Relaxed structures from a DFT study of B on In's site in InAs (F-43m)

They can include metastable forms and reference structures, such as a clean host or a free molecule. Learned potentials proposed many of the starting structures, and made any amorphous part.

A periodic cell (As27BIn26), relaxed in r2SCAN+rVV10:
54
Lattice="9.1235 0 -9.1235 0 9.1235 -9.1235 9.1235 9.1235 0" pbc="T T T"
As 10.365 10.382 -17.006
As 16.961 16.973 -16.963
As 13.677 13.676 -16.76
In 9.117 6.153 -15.262
In 12.084 9.148 -15.284
In 15.191 12.182 -15.19
In 12.183 15.194 -15.187
As 10.645 7.611 -13.69
As 7.611 10.642 -13.677
As 13.684 10.611 -13.685
As 10.612 13.676 -13.694
As 16.756 13.676 -13.678
As 13.684 16.767 -13.686
In 12.169 6.092 -12.165
In 9.13 9.121 -12.151
In 12.18 12.182 -12.179
In 15.188 15.194 -12.181
In 15.287 9.145 -12.086
In 9.142 15.275 -12.097
As 7.591 7.591 -10.656
As 10.651 10.653 -10.653
As 10.642 4.568 -10.643
As 13.69 7.61 -10.646
As 4.573 10.645 -10.632
As 7.613 13.689 -10.636
As 13.689 13.678 -10.611
As 16.995 10.391 -10.371
As 10.415 16.975 -10.402
In 6.164 2.965 -9.113
In 12.08 2.964 -9.128
In 9.123 6.097 -9.124
In 2.983 6.154 -9.12
In 15.268 6.151 -9.115
In 6.098 9.122 -9.116
In 12.152 9.119 -9.128
In 9.124 12.156 -9.12
B 9.116 18.189 -9.13
As 7.603 4.569 -7.605
As 4.558 7.614 -7.598
As 10.652 7.589 -7.594
As 13.672 10.641 -7.612
As 7.595 10.651 -7.591
As 10.634 13.688 -7.608
In 6.154 0.022 -6.153
In 9.117 2.966 -6.165
In 3.041 3.053 -6.08
In 6.082 6.093 -6.077
In 9.119 9.116 -6.092
As 4.562 4.563 -4.561
As 7.605 7.605 -4.553
As 10.634 10.64 -4.571
In 2.976 0.025 -2.968
In 0.01 2.965 -2.957
In 6.087 3.053 -3.037

A periodic cell (As27BIn26, charge -2), relaxed in r2SCAN+rVV10:
54
Lattice="9.1235 0 -9.1235 0 9.1235 -9.1235 9.1235 9.1235 0" pbc="T T T"
In 15.3 15.3 -18.17
As 10.358 10.4 -17.015
As 17.001 17.013 -16.979
As 13.675 13.651 -16.764
In 12.075 9.146 -15.3
In 18.175 15.293 -15.289
In 15.284 18.129 -15.284
In 15.209 12.189 -15.175
In 12.205 15.172 -15.173
As 10.628 7.612 -13.699
As 7.569 10.64 -13.709
As 13.682 10.603 -13.688
As 10.614 13.659 -13.693
As 16.779 13.666 -13.658
As 13.707 16.717 -13.674
In 12.18 6.139 -12.152
In 9.115 9.154 -12.172
In 6.098 12.188 -12.153
In 12.2 12.193 -12.16
In 15.196 15.163 -12.178
In 9.123 2.96 -12.079
In 15.314 9.186 -12.053
In 9.207 15.301 -12.064
In 12.088 18.107 -12.086
As 7.591 7.605 -10.659
As 4.54 10.631 -10.69
As 10.647 4.593 -10.647
As 13.716 7.631 -10.614
As 10.658 10.651 -10.64
As 7.616 13.713 -10.631
As 13.715 13.673 -10.59
As 10.379 17.023 -10.355
As 17.024 10.417 -10.332
In 12.076 15.3 -9.202
In 6.161 2.969 -9.114
In 9.131 6.121 -9.114
B 18.222 9.137 -9.127
In 6.073 9.152 -9.135
In 12.192 9.159 -9.084
In 9.139 12.185 -9.106
As 7.603 4.595 -7.592
As 4.55 7.611 -7.62
As 10.672 7.602 -7.571
As 7.607 10.645 -7.589
As 10.652 13.726 -7.597
As 13.721 10.652 -7.545
In 9.122 2.966 -6.161
In 3.039 3.073 -6.073
In 6.097 6.142 -6.064
In 9.161 9.159 -6.048
As 4.573 4.599 -4.552
As 7.632 7.629 -4.523
As 10.701 10.645 -4.513
In 2.965 2.96 -0.021

A periodic cell (As27BIn26, charge -2, atomic moments summing to 1.2 μB), relaxed in r2SCAN+rVV10:
54
Lattice="9.1235 0 -9.1235 0 9.1235 -9.1235 9.1235 9.1235 0" pbc="T T T"
In 12.075 12.074 -18.216
In 15.289 15.286 -18.19
As 10.338 10.359 -17.032
As 16.979 17.001 -16.989
As 13.668 13.673 -16.761
In 12.073 9.154 -15.3
In 9.151 12.076 -15.294
In 18.196 15.293 -15.294
In 15.288 18.203 -15.287
In 15.189 12.192 -15.183
In 12.2 15.183 -15.169
As 10.635 7.604 -13.701
As 7.593 10.645 -13.702
As 13.688 10.6 -13.683
As 10.609 13.675 -13.697
As 16.766 13.684 -13.672
As 13.686 16.773 -13.684
In 12.163 6.1 -12.164
In 9.115 9.132 -12.168
In 6.096 12.169 -12.152
In 12.188 12.192 -12.181
In 15.176 15.187 -12.196
In 15.296 9.153 -12.07
In 18.226 12.084 -12.072
In 9.178 15.286 -12.08
In 12.086 18.202 -12.08
As 7.59 7.587 -10.659
As 4.546 10.647 -10.653
As 10.653 10.648 -10.653
As 10.646 4.566 -10.641
As 13.696 7.606 -10.634
As 7.606 13.709 -10.64
As 13.701 13.684 -10.604
As 10.385 17.001 -10.387
As 17.025 10.371 -10.344
In 12.077 15.292 -9.176
In 9.129 6.097 -9.115
In 6.082 9.133 -9.133
In 12.171 9.136 -9.111
In 15.296 12.08 -9.148
In 9.123 12.172 -9.124
B 9.11 18.178 -9.137
As 7.603 4.564 -7.6
As 4.549 7.604 -7.615
As 10.663 7.595 -7.58
As 7.594 10.649 -7.593
As 13.703 10.652 -7.592
As 10.641 13.71 -7.606
In 6.08 6.099 -6.084
In 9.132 9.134 -6.071
In 12.155 12.171 -6.088
As 4.561 4.563 -4.561
As 7.608 7.604 -4.548
As 10.653 10.65 -4.54

A periodic cell (As27BIn26, charge -4), relaxed in r2SCAN+rVV10:
54
Lattice="9.1235 0 -9.1235 0 9.1235 -9.1235 9.1235 9.1235 0" pbc="T T T"
In 12.087 12.059 -18.171
In 15.309 15.294 -18.162
As 17.011 17.036 -17.055
As 10.315 10.348 -17.05
As 13.659 13.688 -16.757
In 18.135 15.299 -15.354
In 12.058 9.136 -15.32
In 9.193 12.07 -15.282
In 15.312 18.121 -15.326
In 15.173 12.196 -15.185
In 12.224 15.197 -15.139
As 10.608 7.579 -13.728
As 7.581 10.633 -13.737
As 13.68 10.579 -13.689
As 10.613 13.689 -13.696
As 16.767 13.686 -13.681
As 13.698 16.803 -13.675
In 9.107 9.134 -12.188
In 6.087 12.137 -12.163
In 12.193 12.197 -12.187
In 15.161 15.18 -12.219
In 15.282 9.117 -12.076
In 18.181 12.073 -12.085
In 9.193 15.294 -12.058
In 12.048 18.117 -12.055
As 7.591 7.579 -10.66
As 4.513 10.635 -10.667
As 10.65 10.642 -10.661
As 7.577 13.708 -10.662
As 10.647 4.539 -10.639
As 13.678 7.569 -10.642
As 13.703 13.693 -10.605
As 17.014 10.357 -10.356
As 10.314 17.036 -10.36
In 15.284 12.07 -9.196
In 12.018 15.302 -9.248
In 9.136 6.085 -9.112
In 6.061 9.133 -9.143
In 12.181 9.137 -9.114
In 9.107 12.181 -9.141
B 9.107 18.213 -9.138
As 7.604 4.541 -7.602
As 4.524 7.577 -7.644
As 10.666 7.595 -7.572
As 7.584 10.643 -7.599
As 13.727 10.644 -7.59
As 10.634 13.715 -7.621
In 6.056 6.072 -6.111
In 9.121 9.137 -6.058
In 12.122 12.141 -6.12
As 4.54 4.532 -4.58
As 7.593 7.569 -4.562
As 10.656 10.638 -4.517
In 3.012 6.075 -3.064

A periodic cell (As27BIn26, charge -3, atomic moments summing to 0.6 μB), relaxed in r2SCAN+rVV10:
54
Lattice="9.1235 0 -9.1235 0 9.1235 -9.1235 9.1235 9.1235 0" pbc="T T T"
In 12.092 12.078 -18.221
In 15.316 15.308 -18.155
As 10.341 10.385 -17.025
As 17.019 17.038 -17.005
As 13.673 13.674 -16.76
In 12.071 9.155 -15.301
In 9.15 12.088 -15.274
In 18.162 15.304 -15.311
In 15.302 18.133 -15.292
In 15.196 12.201 -15.176
In 12.216 15.178 -15.151
As 10.628 7.605 -13.704
As 7.58 10.64 -13.707
As 13.688 10.6 -13.682
As 10.613 13.677 -13.686
As 16.779 13.681 -13.663
As 13.706 16.756 -13.669
In 12.171 6.12 -12.159
In 9.12 9.148 -12.168
In 12.2 12.2 -12.169
In 15.188 15.176 -12.189
In 15.307 9.166 -12.057
In 18.225 12.086 -12.076
In 6.103 12.172 -12.145
In 9.208 15.31 -12.05
In 12.081 18.125 -12.068
As 4.54 10.638 -10.67
As 10.655 4.578 -10.639
As 7.599 7.596 -10.649
As 13.71 7.612 -10.618
As 10.662 10.652 -10.64
As 7.609 13.722 -10.635
As 13.718 13.684 -10.594
As 17.034 10.395 -10.336
As 10.364 17.04 -10.348
In 12.061 15.304 -9.219
In 9.143 6.109 -9.1
In 6.078 9.147 -9.127
In 12.198 9.157 -9.089
In 15.294 12.083 -9.149
In 9.132 12.189 -9.114
As 7.604 4.578 -7.59
As 4.542 7.604 -7.621
As 10.681 7.605 -7.563
As 7.606 10.652 -7.585
As 13.733 10.658 -7.556
As 10.65 13.732 -7.601
In 3.029 3.06 -6.089
In 6.083 6.121 -6.074
In 9.155 9.156 -6.047
As 4.567 4.576 -4.554
As 7.623 7.613 -4.533
As 10.69 10.653 -4.511
B 9.109 9.117 -0.009

A periodic cell (As27BIn26, charge -1, atomic moments summing to 0.6 μB), relaxed in r2SCAN+rVV10:
54
Lattice="9.1235 0 -9.1235 0 9.1235 -9.1235 9.1235 9.1235 0" pbc="T T T"
In 15.28 15.283 -18.208
As 10.366 10.389 -17.007
As 16.977 16.991 -16.971
As 13.676 13.671 -16.749
In 12.084 9.144 -15.286
In 18.21 15.286 -15.275
In 15.28 18.194 -15.274
In 15.204 12.187 -15.183
In 12.193 15.196 -15.178
As 10.637 7.613 -13.691
As 7.591 10.643 -13.691
As 13.687 10.617 -13.682
As 10.626 13.67 -13.692
As 16.759 13.677 -13.663
As 13.696 16.741 -13.674
In 12.17 6.109 -12.161
In 9.122 9.14 -12.161
In 12.191 12.187 -12.162
In 15.197 15.194 -12.171
In 15.293 9.147 -12.074
In 9.168 15.282 -12.088
In 12.097 18.192 -12.087
As 4.561 10.641 -10.659
As 10.646 4.576 -10.642
As 7.601 7.606 -10.645
As 13.694 7.614 -10.628
As 10.654 10.652 -10.642
As 7.613 13.699 -10.636
As 13.708 13.679 -10.606
As 17.007 10.391 -10.358
As 10.4 16.993 -10.387
In 12.095 15.289 -9.156
In 6.165 2.963 -9.116
In 9.13 6.103 -9.115
In 6.087 9.14 -9.122
In 12.171 9.14 -9.105
In 9.131 12.172 -9.116
As 7.605 4.576 -7.598
As 4.559 7.613 -7.606
As 10.66 7.601 -7.585
As 13.699 10.646 -7.579
As 7.606 10.652 -7.59
As 10.643 13.706 -7.602
In 9.12 2.965 -6.159
In 3.039 3.059 -6.082
In 6.087 6.108 -6.071
In 9.141 9.14 -6.071
As 4.564 4.578 -4.558
As 7.62 7.613 -4.546
As 10.667 10.646 -4.543
In 0.004 2.963 -2.957
In 6.091 3.059 -3.035
In 2.967 2.963 -0.009
B 9.1 9.084 -0.019

A periodic cell (As64BIn63), relaxed in r2SCAN+rVV10:
128
Lattice="-12.1647 0 12.1647 0 12.1647 12.1647 -12.1647 12.1647 0" pbc="T T T"
In -2.948 2.944 0.01
In -9.214 9.213 0.008
In -2.948 0.007 2.947
In -0.01 2.945 2.947
In -9.216 12.155 2.948
In -6.08 3.04 3.04
In -9.125 6.085 3.04
In -3.041 6.081 3.042
In -6.085 9.124 3.042
In -12.158 9.21 2.95
As -4.562 4.56 4.561
As -7.603 7.602 4.561
As -10.649 10.646 4.56
As -13.682 13.678 4.562
In -9.125 3.04 6.084
In -3.04 3.04 6.08
In -6.082 6.081 6.082
In -9.124 9.125 6.078
In -3.04 9.125 6.087
In -12.164 12.161 6.088
As -7.602 4.56 7.603
As -10.647 7.602 7.6
As -4.561 7.602 7.603
As -13.69 10.639 7.601
As -7.602 10.647 7.601
As -16.727 13.681 7.602
As -10.641 13.688 7.601
As -13.681 16.727 7.601
In -6.084 3.04 9.125
In -9.123 6.081 9.122
In -3.039 6.085 9.125
In -12.167 9.124 9.124
In -6.079 9.124 9.123
In -15.204 12.163 9.125
In -9.125 12.167 9.124
In -12.162 15.204 9.125
In -9.216 0.008 9.217
In -12.153 2.944 9.217
In -0.005 9.211 9.217
In -2.947 12.154 9.216
As -10.645 4.561 10.646
As -13.688 7.601 10.64
As -7.601 7.602 10.647
As -16.727 10.637 10.639
As -10.644 10.644 10.644
As -4.56 10.644 10.648
As -19.765 13.678 10.647
As -13.683 13.683 10.646
As -7.601 13.687 10.64
As -16.726 16.727 10.647
As -10.638 16.727 10.639
As -13.678 19.763 10.649
In -9.217 2.944 12.153
In -12.164 6.086 12.163
In -15.204 9.124 12.163
In -9.126 9.123 12.166
In -2.949 9.21 12.156
In -18.239 12.161 12.165
In -12.164 12.164 12.165
In -6.089 12.16 12.163
In -15.204 15.204 12.167
In -9.124 15.203 12.162
In -18.251 18.243 12.176
In -12.163 18.236 12.166
B -12.165 24.316 12.166
As -23.064 13.425 13.429
As -13.429 23.058 13.429
As -13.682 4.561 13.682
As -16.728 7.602 13.682
As -10.641 7.599 13.688
As -19.766 10.646 13.681
As -13.683 10.645 13.684
As -7.601 10.637 13.689
As -16.727 13.688 13.689
As -10.645 13.684 13.684
As -4.563 13.677 13.681
As -19.818 16.674 13.662
As -13.689 16.726 13.691
As -7.602 16.727 13.682
As -16.68 19.811 13.659
As -10.648 19.765 13.68
In -12.162 9.124 15.204
In -15.204 12.167 15.205
In -9.124 12.162 15.204
In -18.265 15.203 15.206
In -12.166 15.203 15.206
In -21.289 18.229 15.205
In -15.205 18.264 15.206
In -18.228 21.287 15.204
As -13.682 7.602 16.728
As -16.726 10.647 16.728
As -10.637 10.637 16.728
As -19.816 13.658 16.679
As -13.688 13.687 16.729
As -7.602 13.681 16.727
As -22.831 16.675 16.676
As -16.724 16.723 16.725
As -10.647 16.727 16.727
As -19.768 19.768 16.725
As -13.66 19.81 16.683
As -16.678 22.83 16.678
In -18.247 12.175 18.247
In -12.164 12.159 18.24
In -21.289 15.204 18.229
In -24.317 18.243 18.243
In -18.247 18.246 18.247
In -15.205 21.287 18.23
In -18.246 24.316 18.246
In -15.205 15.203 18.265
In -12.176 18.242 18.251
In -21.288 21.287 18.266
As -13.678 10.644 19.77
As -16.677 13.658 19.816
As -10.647 13.677 19.765
As -19.768 16.723 19.769
As -13.662 16.674 19.818
As -22.832 19.81 19.813
As -16.724 19.768 19.77
As -19.814 22.832 19.815
In -18.229 15.202 21.289
In -15.204 18.228 21.29
In -21.287 18.264 21.289
In -18.265 21.287 21.29
As -16.676 16.674 22.831
As -19.812 19.811 22.835
As -13.429 13.425 23.064
As -23.064 23.061 23.066
In -18.243 18.242 24.318

A periodic cell (As27BIn26), relaxed in HSE06:
54
Lattice="9.1235 0 -9.1235 0 9.1235 -9.1235 9.1235 9.1235 0" pbc="T T T"
As 10.376 10.389 -16.995
As 16.961 16.971 -16.963
As 13.679 13.679 -16.752
In 9.123 6.149 -15.265
In 12.09 9.135 -15.279
In 15.196 12.179 -15.194
In 12.179 15.199 -15.192
As 10.642 7.609 -13.685
As 7.609 10.644 -13.677
As 13.683 10.621 -13.686
As 10.621 13.679 -13.691
As 16.749 13.681 -13.68
As 13.685 16.756 -13.685
In 9.126 9.122 -12.153
In 12.177 12.179 -12.172
In 15.191 15.198 -12.176
In 15.279 9.137 -12.091
In 9.132 15.272 -12.1
As 7.596 7.595 -10.65
As 10.643 4.571 -10.644
As 13.687 7.609 -10.642
As 4.572 10.644 -10.637
As 10.648 10.648 -10.649
As 7.611 13.686 -10.637
As 13.689 13.681 -10.616
As 16.989 10.393 -10.378
As 10.412 16.972 -10.403
In 6.16 2.968 -9.108
In 9.123 6.094 -9.123
In 15.267 6.148 -9.121
In 2.981 6.15 -9.117
In 6.095 9.122 -9.119
In 12.153 9.121 -9.127
In 9.124 12.155 -9.121
B 9.12 18.198 -9.127
As 7.603 4.571 -7.603
As 4.563 7.61 -7.602
As 10.649 7.595 -7.598
As 7.599 10.648 -7.596
As 13.674 10.642 -7.609
As 10.637 13.684 -7.607
In 6.151 0.023 -6.15
In 9.111 2.97 -6.16
In 3.042 3.051 -6.079
In 6.08 6.091 -6.074
In 9.122 9.119 -6.09
As 4.562 4.562 -4.561
As 7.606 7.608 -4.557
As 10.637 10.642 -4.569
In 2.977 0.023 -2.971
In 0.013 2.969 -2.962
In 6.085 3.053 -3.039
In 3.047 6.091 -3.045
In 2.962 2.967 -0.013

A periodic cell (As27BIn26, charge -2), relaxed in HSE06:
54
Lattice="9.1235 0 -9.1235 0 9.1235 -9.1235 9.1235 9.1235 0" pbc="T T T"
In 15.299 15.3 -18.176
As 10.362 10.407 -17.007
As 17.001 17.015 -16.979
As 13.675 13.66 -16.754
In 12.079 9.145 -15.295
In 18.178 15.293 -15.285
In 15.283 18.127 -15.28
In 15.207 12.185 -15.182
In 12.201 15.182 -15.173
As 10.632 7.615 -13.697
As 7.573 10.639 -13.704
As 13.687 10.612 -13.682
As 10.623 13.664 -13.693
As 16.767 13.666 -13.657
As 13.706 16.717 -13.673
In 12.177 6.129 -12.156
In 9.117 9.153 -12.172
In 6.096 12.185 -12.154
In 12.194 12.188 -12.161
In 15.199 15.174 -12.176
In 9.125 2.962 -12.081
In 15.309 9.166 -12.056
In 9.201 15.301 -12.067
In 12.09 18.109 -12.084
As 7.598 7.611 -10.651
As 4.545 10.633 -10.683
As 10.65 4.591 -10.643
As 13.706 7.625 -10.613
As 10.654 10.651 -10.634
As 7.616 13.713 -10.632
As 13.717 13.673 -10.604
As 10.381 17.02 -10.358
As 17.018 10.417 -10.342
In 12.081 15.299 -9.2
In 6.16 2.969 -9.119
In 9.133 6.116 -9.112
B 18.225 9.141 -9.13
In 6.075 9.151 -9.132
In 12.19 9.159 -9.085
In 9.138 12.189 -9.107
As 7.604 4.592 -7.593
As 4.553 7.613 -7.616
As 10.67 7.607 -7.576
As 7.613 10.647 -7.593
As 13.721 10.652 -7.55
As 10.652 13.726 -7.596
In 9.117 2.971 -6.152
In 3.039 3.066 -6.076
In 6.093 6.131 -6.066
In 9.16 9.157 -6.051
As 4.571 4.594 -4.552
As 7.632 7.625 -4.532
As 10.696 10.645 -4.518
In 2.971 2.963 -0.018

A periodic cell (As27BIn26, charge -4), relaxed in HSE06:
54
Lattice="9.1235 0 -9.1235 0 9.1235 -9.1235 9.1235 9.1235 0" pbc="T T T"
In 12.082 12.065 -18.173
In 15.309 15.296 -18.162
As 10.324 10.343 -17.043
As 17.012 17.033 -17.049
As 13.662 13.684 -16.753
In 18.139 15.295 -15.35
In 12.061 9.135 -15.314
In 9.189 12.074 -15.287
In 15.307 18.117 -15.325
In 15.178 12.192 -15.189
In 12.213 15.188 -15.151
As 10.615 7.579 -13.723
As 7.582 10.637 -13.736
As 13.678 10.592 -13.69
As 10.614 13.686 -13.693
As 16.756 13.687 -13.68
As 13.693 16.782 -13.68
In 9.108 9.133 -12.196
In 6.086 12.14 -12.163
In 12.186 12.194 -12.185
In 15.164 15.18 -12.213
In 15.283 9.128 -12.078
In 18.178 12.076 -12.085
In 9.19 15.295 -12.056
In 12.05 18.114 -12.06
As 7.595 7.589 -10.658
As 4.512 10.638 -10.665
As 10.644 10.639 -10.656
As 7.579 13.707 -10.658
As 10.646 4.545 -10.645
As 13.684 7.578 -10.645
As 13.702 13.689 -10.617
As 17.015 10.355 -10.357
As 10.322 17.034 -10.358
In 15.284 12.071 -9.201
In 12.023 15.296 -9.247
In 9.13 6.078 -9.116
In 6.054 9.131 -9.144
In 12.185 9.136 -9.116
In 9.108 12.184 -9.138
B 9.109 18.205 -9.136
As 7.597 4.545 -7.602
As 4.525 7.578 -7.638
As 10.659 7.598 -7.582
As 7.588 10.638 -7.604
As 13.725 10.645 -7.594
As 10.636 13.712 -7.618
In 6.06 6.078 -6.104
In 9.123 9.135 -6.057
In 12.125 12.139 -6.116
As 4.543 4.538 -4.579
As 7.592 7.579 -4.558
As 10.651 10.639 -4.519
In 3.02 6.078 -3.059

A periodic cell (As27BIn26, charge -3, net moment 1 μB), relaxed in HSE06:
54
Lattice="9.1235 0 -9.1235 0 9.1235 -9.1235 9.1235 9.1235 0" pbc="T T T"
In 12.095 12.081 -18.212
In 15.314 15.307 -18.156
As 10.347 10.385 -17.02
As 17.017 17.035 -17.004
As 13.675 13.676 -16.748
In 12.074 9.152 -15.299
In 9.155 12.089 -15.273
In 18.168 15.304 -15.308
In 15.3 18.129 -15.291
In 15.198 12.197 -15.18
In 12.212 15.182 -15.157
As 10.634 7.607 -13.7
As 7.582 10.644 -13.708
As 13.688 10.61 -13.68
As 10.622 13.679 -13.687
As 16.769 13.683 -13.662
As 13.705 16.748 -13.669
In 12.172 6.116 -12.157
In 9.121 9.149 -12.173
In 12.195 12.198 -12.168
In 15.19 15.181 -12.185
In 15.304 9.16 -12.061
In 18.223 12.089 -12.077
In 6.102 12.173 -12.146
In 9.206 15.308 -12.052
In 12.082 18.122 -12.068
As 4.539 10.644 -10.667
As 10.658 4.575 -10.637
As 7.604 7.605 -10.645
As 13.709 7.613 -10.619
As 10.658 10.652 -10.635
As 7.608 13.723 -10.635
As 13.716 13.685 -10.603
As 10.365 17.037 -10.35
As 17.027 10.394 -10.342
In 15.293 12.087 -9.152
In 12.064 15.306 -9.215
In 9.141 6.102 -9.105
In 6.073 9.148 -9.129
In 12.197 9.154 -9.091
In 9.131 12.195 -9.115
As 7.606 4.576 -7.589
As 4.548 7.606 -7.616
As 10.673 7.609 -7.57
As 7.61 10.651 -7.591
As 13.732 10.657 -7.561
As 10.653 13.729 -7.6
In 6.086 6.116 -6.074
In 12.154 12.178 -6.088
In 9.151 9.155 -6.046
As 4.567 4.578 -4.554
As 7.623 7.613 -4.535
As 10.685 10.652 -4.512
B 9.109 9.115 -0.009

A periodic cell (As27BIn26, charge -1, net moment 1 μB), relaxed in HSE06:
54
Lattice="9.1235 0 -9.1235 0 9.1235 -9.1235 9.1235 9.1235 0" pbc="T T T"
In 15.28 15.283 -18.208
As 10.366 10.389 -17.007
As 16.977 16.991 -16.971
As 13.676 13.671 -16.749
In 12.084 9.144 -15.286
In 18.21 15.286 -15.275
In 15.28 18.194 -15.274
In 15.204 12.187 -15.183
In 12.193 15.196 -15.178
As 10.637 7.613 -13.691
As 7.591 10.643 -13.691
As 13.687 10.617 -13.682
As 10.626 13.67 -13.692
As 16.759 13.677 -13.663
As 13.696 16.741 -13.674
In 12.17 6.109 -12.161
In 9.122 9.14 -12.161
In 12.191 12.187 -12.162
In 15.197 15.194 -12.171
In 15.293 9.147 -12.074
In 9.168 15.282 -12.088
In 12.097 18.192 -12.087
As 4.561 10.641 -10.659
As 10.646 4.576 -10.642
As 7.601 7.606 -10.645
As 13.694 7.614 -10.628
As 10.654 10.652 -10.642
As 7.613 13.699 -10.636
As 13.708 13.679 -10.606
As 17.007 10.391 -10.358
As 10.4 16.993 -10.387
In 12.095 15.289 -9.156
In 6.165 2.963 -9.116
In 9.13 6.103 -9.115
In 6.087 9.14 -9.122
In 12.171 9.14 -9.105
In 9.131 12.172 -9.116
As 7.605 4.576 -7.598
As 4.559 7.613 -7.606
As 10.66 7.601 -7.585
As 13.699 10.646 -7.579
As 7.606 10.652 -7.59
As 10.643 13.706 -7.602
In 9.12 2.965 -6.159
In 3.039 3.059 -6.082
In 6.087 6.108 -6.071
In 9.141 9.14 -6.071
As 4.564 4.578 -4.558
As 7.62 7.613 -4.546
As 10.667 10.646 -4.543
In 0.004 2.963 -2.957
In 6.091 3.059 -3.035
In 2.967 2.963 -0.009
B 9.1 9.084 -0.019

A periodic cell (As27BIn26), relaxed in DD-RSH-CAM:
54
Lattice="9.1235 0 -9.1235 0 9.1235 -9.1235 9.1235 9.1235 0" pbc="T T T"
As 10.365 10.382 -17.006
As 16.961 16.973 -16.963
As 13.677 13.676 -16.76
In 9.117 6.153 -15.262
In 12.084 9.148 -15.284
In 15.191 12.182 -15.19
In 12.183 15.194 -15.187
As 10.645 7.611 -13.69
As 7.611 10.642 -13.677
As 13.684 10.611 -13.685
As 10.612 13.676 -13.694
As 16.756 13.676 -13.678
As 13.684 16.767 -13.686
In 12.169 6.092 -12.165
In 9.13 9.121 -12.151
In 12.18 12.182 -12.179
In 15.188 15.194 -12.181
In 15.287 9.145 -12.086
In 9.142 15.275 -12.097
As 7.591 7.591 -10.656
As 10.651 10.653 -10.653
As 10.642 4.568 -10.643
As 13.69 7.61 -10.646
As 4.573 10.645 -10.632
As 7.613 13.689 -10.636
As 13.689 13.678 -10.611
As 16.995 10.391 -10.371
As 10.415 16.975 -10.402
In 6.164 2.965 -9.113
In 12.08 2.964 -9.128
In 9.123 6.097 -9.124
In 2.983 6.154 -9.12
In 15.268 6.151 -9.115
In 6.098 9.122 -9.116
In 12.152 9.119 -9.128
In 9.124 12.156 -9.12
B 9.116 18.189 -9.13
As 7.603 4.569 -7.605
As 4.558 7.614 -7.598
As 10.652 7.589 -7.594
As 13.672 10.641 -7.612
As 7.595 10.651 -7.591
As 10.634 13.688 -7.608
In 6.154 0.022 -6.153
In 9.117 2.966 -6.165
In 3.041 3.053 -6.08
In 6.082 6.093 -6.077
In 9.119 9.116 -6.092
As 4.562 4.563 -4.561
As 7.605 7.605 -4.553
As 10.634 10.64 -4.571
In 2.976 0.025 -2.968
In 0.01 2.965 -2.957
In 6.087 3.053 -3.037

A periodic cell (As27BIn26, charge -2), relaxed in DD-RSH-CAM:
54
Lattice="9.1235 0 -9.1235 0 9.1235 -9.1235 9.1235 9.1235 0" pbc="T T T"
In 15.299 15.301 -18.167
As 10.36 10.406 -17.009
As 17.003 17.018 -16.981
As 13.673 13.658 -16.757
In 12.076 9.15 -15.298
In 18.17 15.295 -15.286
In 15.285 18.121 -15.281
In 15.205 12.186 -15.181
In 12.201 15.179 -15.174
As 10.632 7.614 -13.7
As 7.572 10.64 -13.707
As 13.686 10.609 -13.683
As 10.621 13.662 -13.695
As 16.768 13.664 -13.656
As 13.706 16.716 -13.673
In 12.177 6.131 -12.155
In 9.118 9.153 -12.174
In 6.097 12.185 -12.154
In 12.195 12.189 -12.163
In 15.2 15.173 -12.175
In 9.121 2.961 -12.077
In 15.311 9.173 -12.053
In 9.209 15.302 -12.066
In 12.089 18.102 -12.082
As 7.598 7.611 -10.651
As 4.542 10.633 -10.684
As 10.651 4.59 -10.644
As 13.711 7.625 -10.613
As 10.655 10.652 -10.635
As 7.616 13.718 -10.632
As 13.718 13.671 -10.603
As 10.379 17.023 -10.356
As 17.02 10.417 -10.339
In 12.081 15.301 -9.208
In 6.164 2.968 -9.123
In 9.133 6.115 -9.112
B 18.225 9.141 -9.129
In 6.073 9.151 -9.131
In 12.192 9.159 -9.086
In 9.137 12.191 -9.107
As 7.603 4.591 -7.592
As 4.549 7.612 -7.616
As 10.67 7.607 -7.575
As 7.612 10.648 -7.592
As 10.651 13.73 -7.597
As 13.724 10.652 -7.549
In 9.122 2.968 -6.155
In 3.039 3.067 -6.076
In 6.094 6.133 -6.066
In 9.159 9.156 -6.05
As 4.571 4.595 -4.552
As 7.632 7.624 -4.527
As 10.697 10.644 -4.514
In 2.968 2.96 -0.013

A periodic cell (As27BIn26, charge -4), relaxed in DD-RSH-CAM:
54
Lattice="9.1235 0 -9.1235 0 9.1235 -9.1235 9.1235 9.1235 0" pbc="T T T"
In 12.078 12.064 -18.167
In 15.308 15.298 -18.155
As 17.013 17.036 -17.051
As 10.323 10.342 -17.044
As 13.662 13.682 -16.754
In 18.131 15.297 -15.351
In 12.06 9.139 -15.316
In 9.195 12.074 -15.291
In 15.308 18.109 -15.326
In 15.177 12.191 -15.188
In 12.213 15.188 -15.151
As 10.613 7.578 -13.728
As 7.583 10.637 -13.74
As 13.679 10.588 -13.69
As 10.613 13.684 -13.693
As 16.758 13.685 -13.68
As 13.693 16.784 -13.679
In 9.109 9.133 -12.198
In 6.086 12.14 -12.163
In 12.188 12.193 -12.186
In 15.165 15.179 -12.213
In 15.284 9.131 -12.076
In 18.173 12.076 -12.081
In 9.197 15.298 -12.057
In 12.048 18.107 -12.059
As 7.595 7.588 -10.658
As 4.508 10.638 -10.665
As 10.645 10.64 -10.656
As 7.579 13.713 -10.658
As 10.648 4.542 -10.645
As 13.687 7.575 -10.644
As 13.702 13.688 -10.614
As 17.017 10.355 -10.355
As 10.32 17.038 -10.357
In 12.022 15.299 -9.255
In 15.288 12.071 -9.206
In 9.131 6.076 -9.115
In 6.052 9.13 -9.143
In 12.187 9.135 -9.116
In 9.108 12.185 -9.138
B 9.109 18.207 -9.137
As 7.596 4.543 -7.601
As 4.521 7.577 -7.64
As 10.66 7.599 -7.581
As 7.588 10.639 -7.603
As 13.729 10.646 -7.594
As 10.636 13.718 -7.619
In 6.059 6.078 -6.105
In 9.122 9.134 -6.054
In 12.125 12.139 -6.116
As 4.542 4.538 -4.579
As 7.592 7.577 -4.555
As 10.651 10.64 -4.514
In 3.019 6.079 -3.06
